Relaxed structures: Bi2O2Te

In Bi2O2Te, every Bi atom was replaced by Sc or In. Each began in the structure of Bi2O2Te, and the atoms and the lattice relaxed within its symmetry.

Sc2O2Te (I4/mmm), unstable to distortion according to a learned potential, relaxed in PBE (VASP):
{"group": "I4/mmm", "cell": {"a": 3.734, "c": 11.849}, "sites": [["O", "4d", 0, 0.5, 0.25], ["Sc", "4e", 0, 0, 0.3328], ["Te", "2a", 0, 0, 0]]}

Sc2O2Te (I4/mmm), unstable to distortion according to a learned potential, relaxed in LAK (VASP):
{"group": "I4/mmm", "cell": {"a": 3.755, "c": 11.93}, "sites": [["O", "4d", 0, 0.5, 0.25], ["Sc", "4e", 0, 0, 0.3325], ["Te", "2a", 0, 0, 0]]}

In2O2Te (I4/mmm), unstable to distortion according to a learned potential, relaxed in PBE (VASP):
{"group": "I4/mmm", "cell": {"a": 3.899, "c": 12.048}, "sites": [["In", "4e", 0, 0, 0.3371], ["O", "4d", 0, 0.5, 0.25], ["Te", "2a", 0, 0, 0]]}

In2O2Te (I4/mmm), unstable to distortion according to a learned potential, relaxed in LAK (VASP):
{"group": "I4/mmm", "cell": {"a": 3.904, "c": 12.12}, "sites": [["In", "4e", 0, 0, 0.3354], ["O", "4d", 0, 0.5, 0.25], ["Te", "2a", 0, 0, 0]]}

In2O2Te (I4/mmm), held on the lattice of Bi2O2Te, relaxed in r2SCAN (VASP):
{"group": "I4/mmm", "cell": {"a": 3.992, "c": 12.791}, "sites": [["In", "4e", 0, 0, 0.3284], ["O", "4d", 0, 0.5, 0.25], ["Te", "2a", 0, 0, 0]]}

In2O2Te (I4/mmm), held on the lattice of Bi2O2Te, relaxed in PBE (VASP):
{"group": "I4/mmm", "cell": {"a": 4.02, "c": 12.899}, "sites": [["In", "4e", 0, 0, 0.3292], ["O", "4d", 0, 0.5, 0.25], ["Te", "2a", 0, 0, 0]]}

In2O2Te (I4/mmm), held on the lattice of Bi2O2Te, relaxed in LAK (VASP):
{"group": "I4/mmm", "cell": {"a": 4.044, "c": 13.125}, "sites": [["In", "4e", 0, 0, 0.3262], ["O", "4d", 0, 0.5, 0.25], ["Te", "2a", 0, 0, 0]]}
